Computed properties of Mo4CoNi3Si4 (Pm)

This crystal was built from TiCoSi (Pnma) by replacing 75% of the Co by Ni in an ordered pattern, then replacing Ti by Mo.

How was it computed?
The geometry is from r2SCAN (VASP, 450 eV cutoff) under symmetry constraints. Values from PBEsol (VASP) and the machine-learned potential MACE-MPA-0 follow a separate relaxation.

Computing times, on virtual CPUs of a shared Intel Xeon server
Method | k-points | One run
r2SCAN (VASP) | 5×9×5 | 2.7 min on 12 CPUs
PBEsol (VASP) | 5×9×5 | 2.6 min on 4 CPUs
mBEEF (VASP) | 5×9×5 | 9.8 min on 4 CPUs
MACE-MPA-0 | n/a | 2 s on 1 CPU
One run is the wall time to compute the 12-atom cell from scratch, at fixed geometry with those k-points, plus any analysis of its bands, orbitals and charges, which differs between methods.

The properties listed below are for a state with no moment on Co or Ni. The density of states is a broadened average over interpolated bands, and can be 20% or more from the value at the Fermi level itself.

What does the calculation predict?
Property | Method and value
Formation energy (eV/atom) | r2SCAN gives −0.461, PBEsol gives −0.545, MACE-MPA-0 gives −0.518
Volume per atom (Å³) | r2SCAN gives 12.53, PBEsol gives 12.42, MACE-MPA-0 gives 12.41
Bulk modulus (GPa) | MACE-MPA-0 gives 242
Density of states within 0.4 eV of E_F (states/eV per atom) | r2SCAN gives 0.72, PBEsol gives 0.77

It has no band gap in r2SCAN, and the states at the Fermi level are mainly Mo d and Ni d.

What is known of its stability?
At 0 K, MACE-MPA-0 finds no imaginary vibration in a supercell of 24 atoms.

Where are the atoms?
The crystal is monoclinic (Pm). Its primitive cell in extended XYZ format, in Å:
12
Lattice="0 6.0113 -0.0017 3.5828 0 0 0 -0.0317 -6.9802" pbc="T T T"
Si 0.896 4.675 -2.621
Si 2.687 1.306 -4.357
Si 2.687 4.33 -6.14
Si 0.896 1.651 -0.842
Mo 0.896 3.133 -4.651
Mo 2.687 2.828 -2.331
Mo 2.687 5.887 -1.221
Mo 0.896 0.102 -5.764
Ni 0.896 3.9 -0.458
Ni 2.687 2.083 -6.523
Ni 2.687 5.086 -3.94
Co 0.896 0.897 -3.043